Relaxed structures: CsCaN3O6

One point defect at a time was put into CsCaN3O6: Ca vacancy; Cs interstitial; Xe interstitial. The perfect cell has 44 atoms. Its lattice was held, and the atoms relaxed.

CsCaN3O6 (R3), relaxed in r2SCAN:
{"group": "R3", "cell": {"a": 7.814, "c": 9.597}, "sites": [["Ca", "3a", 0, 0, 0.5333], ["Cs", "3a", 0, 0, 0.9995], ["N", "9b", 0.0467, 0.5406, 0.0209], ["O", "9b", 0.0287, 0.4396, 0.915], ["O", "9b", 0.1087, 0.6743, 0.3822]]}

A neutral Ca vacancy in CsCaN3O6 (R3), 44-atom cell, spin-polarized, relaxed in r2SCAN:
{"group": "R3", "cell": {"a": 15.629, "c": 9.597}, "sites": [["Ca", "9b", 0.1671, 0.8328, 0.8685], ["Cs", "3a", 0, 0, 0.0204], ["Cs", "9b", 0.0064, 0.5021, 0.9961], ["N", "9b", 0.0824, 0.1802, 0.6868], ["N", "9b", 0.0901, 0.6933, 0.6809], ["N", "9b", 0.1039, 0.4117, 0.6841], ["N", "9b", 0.1476, 0.0681, 0.3531], ["O", "9b", 0.0036, 0.1108, 0.7241], ["O", "9b", 0.0089, 0.6202, 0.7157], ["O", "9b", 0.0434, 0.8646, 0.5951], ["O", "9b", 0.0475, 0.2194, 0.0458], ["O", "9b", 0.0535, 0.3711, 0.5777], ["O", "9b", 0.129, 0.6806, 0.5746], ["O", "9b", 0.1609, 0.1212, 0.2473], ["O", "9b", 0.1704, 0.4457, 0.0487]]}

A neutral Ca vacancy in CsCaN3O6 (R3), 44-atom cell, spin-polarized, relaxed in PBEsol:
{"group": "R3", "cell": {"a": 15.594, "c": 9.557}, "sites": [["Ca", "9b", 0.167, 0.8327, 0.8656], ["Cs", "3a", 0, 0, 0.0148], ["Cs", "9b", 0.0047, 0.501, 0.9974], ["N", "9b", 0.0864, 0.1844, 0.6881], ["N", "9b", 0.0885, 0.6919, 0.683], ["N", "9b", 0.1034, 0.4119, 0.6848], ["N", "9b", 0.1484, 0.0728, 0.3547], ["O", "9b", 0.0062, 0.1148, 0.7239], ["O", "9b", 0.0065, 0.6181, 0.7153], ["O", "9b", 0.0449, 0.8623, 0.5926], ["O", "9b", 0.0486, 0.2201, 0.0464], ["O", "9b", 0.052, 0.3704, 0.5786], ["O", "9b", 0.1287, 0.681, 0.576], ["O", "9b", 0.1598, 0.1222, 0.2452], ["O", "9b", 0.1726, 0.4474, 0.049]]}

A neutral Cs interstitial in CsCaN3O6 (R3), 44-atom cell, spin-polarized, relaxed in r2SCAN:
{"group": "R3", "cell": {"a": 15.629, "c": 9.597}, "sites": [["Ca", "3a", 0, 0, 0.5224], ["Ca", "9b", 0.0116, 0.5057, 0.5421], ["Cs", "3a", 0, 0, 0.193], ["Cs", "3a", 0, 0, 0.8703], ["Cs", "9b", 0.0033, 0.5057, 0.0016], ["N", "9b", 0.0917, 0.1989, 0.6669], ["N", "9b", 0.11, 0.7023, 0.6867], ["N", "9b", 0.1139, 0.4203, 0.7003], ["N", "9b", 0.1682, 0.0684, 0.38], ["O", "9b", 0.002, 0.13, 0.6743], ["O", "9b", 0.0312, 0.6309, 0.7304], ["O", "9b", 0.0395, 0.1961, 0.0488], ["O", "9b", 0.0445, 0.8593, 0.5759], ["O", "9b", 0.0643, 0.3798, 0.5942], ["O", "9b", 0.143, 0.6859, 0.5762], ["O", "9b", 0.1465, 0.427, 0.0602], ["O", "9b", 0.1862, 0.14, 0.2975]]}

A neutral Cs interstitial in CsCaN3O6 (R3), 44-atom cell, spin-polarized, relaxed in PBEsol:
{"group": "R3", "cell": {"a": 15.594, "c": 9.557}, "sites": [["Ca", "3a", 0, 0, 0.5228], ["Ca", "9b", 0.0117, 0.5055, 0.5397], ["Cs", "3a", 0, 0, 0.1936], ["Cs", "3a", 0, 0, 0.8716], ["Cs", "9b", 0.0025, 0.5054, 0.0027], ["N", "9b", 0.0913, 0.1983, 0.6673], ["N", "9b", 0.1088, 0.7012, 0.6876], ["N", "9b", 0.1147, 0.4209, 0.7003], ["N", "9b", 0.1676, 0.0687, 0.3791], ["O", "9b", 0.0013, 0.1286, 0.6766], ["O", "9b", 0.0301, 0.6288, 0.7314], ["O", "9b", 0.0397, 0.1956, 0.0497], ["O", "9b", 0.0449, 0.8603, 0.5742], ["O", "9b", 0.064, 0.3801, 0.5941], ["O", "9b", 0.1419, 0.6858, 0.5756], ["O", "9b", 0.1471, 0.428, 0.0603], ["O", "9b", 0.1858, 0.14, 0.2959]]}

A neutral Xe interstitial in CsCaN3O6 (R3), 44-atom cell, relaxed in r2SCAN:
45
Lattice="7.8145 -4.5117 3.1989 7.8145 4.5117 -3.1989 0 9.0234 3.1989" pbc="T T T"
O 9.431 3.045 -1.363
N 8.795 2.176 -0.724
O 6.08 4.489 -0.634
O 8.66 6.101 -0.343
N 4.107 0.421 -0.169
N 2.168 3.141 -0.151
N 5.381 3.524 -0.231
N 11.76 0.45 -0.126
N 7.93 7.094 -0.135
N 6.201 9.976 -0.035
O 8.005 2.624 0.131
Cs 4.116 6.514 0.345
O 10.004 9.527 0.624
O 13.879 2.78 0.784
O 7.14 6.974 0.839
O 11.089 0.288 0.915
O 3.472 0.365 0.899
O 2.415 3.824 0.866
O 6.392 10.74 0.932
O 5.57 3.203 0.957
Xe 10.706 3.913 1.08
Ca 7.605 4.57 1.36
O 2.196 6.707 2.55
O 4.734 8.389 2.729
O 8.761 -1.506 2.792
O 6.066 0.01 2.78
O 9.939 6.781 2.76
O 12.486 8.496 2.752
O 8.718 1.65 2.903
O 4.889 5.349 2.904
O 12.805 5.268 2.872
N 1.665 5.611 2.859
N 5.598 -1.141 2.982
N 7.936 2.612 3.072
N 9.34 5.732 3.122
Cs 7.774 -4.445 3.187
N 6.111 5.436 3.192
Cs 3.947 2.559 3.269
Cs 7.694 8.718 3.351
O 7.134 2.484 4.03
O 9.81 5.189 4.143
O 6.359 6.109 4.204
Ca 7.8 0.032 4.538
Ca 11.731 6.843 4.489
Ca 3.81 6.865 4.465

A neutral Xe interstitial in CsCaN3O6 (R3), 44-atom cell, relaxed in PBEsol:
45
Lattice="7.7972 -4.5017 3.1855 7.7972 4.5017 -3.1855 0 9.0034 3.1855" pbc="T T T"
O 9.398 3.035 -1.342
N 8.77 2.154 -0.705
O 6.089 4.479 -0.628
O 8.649 6.089 -0.33
N 4.099 0.417 -0.171
N 2.16 3.142 -0.162
N 5.378 3.519 -0.225
N 11.745 0.446 -0.139
N 7.907 7.079 -0.133
N 6.172 9.956 -0.048
O 7.992 2.587 0.172
Cs 4.109 6.505 0.335
O 9.983 9.505 0.616
O 13.845 2.771 0.787
O 7.11 6.957 0.837
O 11.086 0.306 0.915
O 3.455 0.364 0.896
O 2.412 3.823 0.858
O 6.378 10.744 0.899
O 5.564 3.194 0.965
Xe 10.689 3.918 1.068
Ca 7.603 4.555 1.372
O 2.202 6.706 2.536
O 6.062 0.001 2.747
O 9.918 6.773 2.748
O 4.731 8.364 2.721
O 12.454 8.458 2.724
O 8.732 -1.498 2.774
N 1.67 5.604 2.832
O 8.721 1.66 2.915
O 12.753 5.234 2.883
O 4.865 5.344 2.883
N 5.577 -1.142 2.969
N 7.925 2.615 3.068
N 9.327 5.712 3.098
Cs 7.752 -4.436 3.17
Cs 3.92 2.565 3.238
N 6.093 5.421 3.164
Cs 7.673 8.681 3.326
O 7.099 2.478 4.008
O 9.777 5.179 4.135
O 6.356 6.09 4.179
Ca 7.78 0.034 4.529
Ca 3.795 6.849 4.457
Ca 11.703 6.833 4.488
